Ta2NbWCo12 (I4/mmm)

Ta2NbWCo12 was modelled from TaNbCo6 (P4/mmm; itself made from TaCo3 by substitution) by replacing 50% of the Nb by W in an ordered pattern.

PBEsol: plane-wave DFT (VASP), gave the structure
MACE-MPA-0: machine-learned potential, relaxed for itself
r2SCAN: meta-GGA DFT (VASP), at the PBEsol geometry

Computing times, on virtual CPUs of a shared server
Method | k-points | One run
PBEsol (VASP) | 6×6×6 | 1.8 min on 6 CPUs
r2SCAN (VASP) | 6×6×6 | 4.7 min on 12 CPUs
MACE-MPA-0 | n/a | under 1 s on 1 CPU
One run is the wall time to compute the 16-atom cell from scratch, at fixed geometry with those k-points, plus any analysis of its bands, orbitals and charges, which differs between methods.

The density of states is a broadened average over interpolated bands, and can be 20% or more from the value at the Fermi level itself. The properties listed below are for a state with no moment on Co.

The crystal is tetragonal (I4/mmm). Its primitive cell in fractional coordinates:
a, b, c = 6.193, 6.193, 6.193 Å; α, β, γ = 109.46°, 109.46°, 109.49°
Co 0.2482 0.4959 0.2477
Co 0.7518 0.9996 0.2477
Co 0.9996 0.7518 0.2477
Co 0.4959 0.2482 0.2477
Co 0.2482 0.2482 0.4963
Co 0.7518 0.7518 0.5037
Co 0.2482 0.0004 0.7523
Co 0.7518 0.5041 0.7523
Co 0.5041 0.7518 0.7523
Co 0.0004 0.2482 0.7523
Co 0.7518 0.2482 0
Co 0.2482 0.7518 0
W 0 0 0
Nb 0.5 0.5 0
Ta 0 0.5 0.5
Ta 0.5 0 0.5

Method | Formation energy (eV/atom) | Volume per atom (Å³) | Bulk modulus (GPa) | Density of states within 0.4 eV of E_F (states/eV per atom)
PBEsol | −0.223 | 11.43 | n/a | 0.98
MACE-MPA-0 | −0.173 | 12.07 | 239 | n/a
r2SCAN | n/a | n/a | n/a | 0.79

It has no band gap in PBEsol, and the states at the Fermi level are mainly Co d.

At 0 K, MACE-MPA-0 finds no imaginary vibration at the zone centre. Its PBEsol energy of mixing from TaNbCo6 and TaWCo6 in the P4/mmm structure is −3 meV/atom.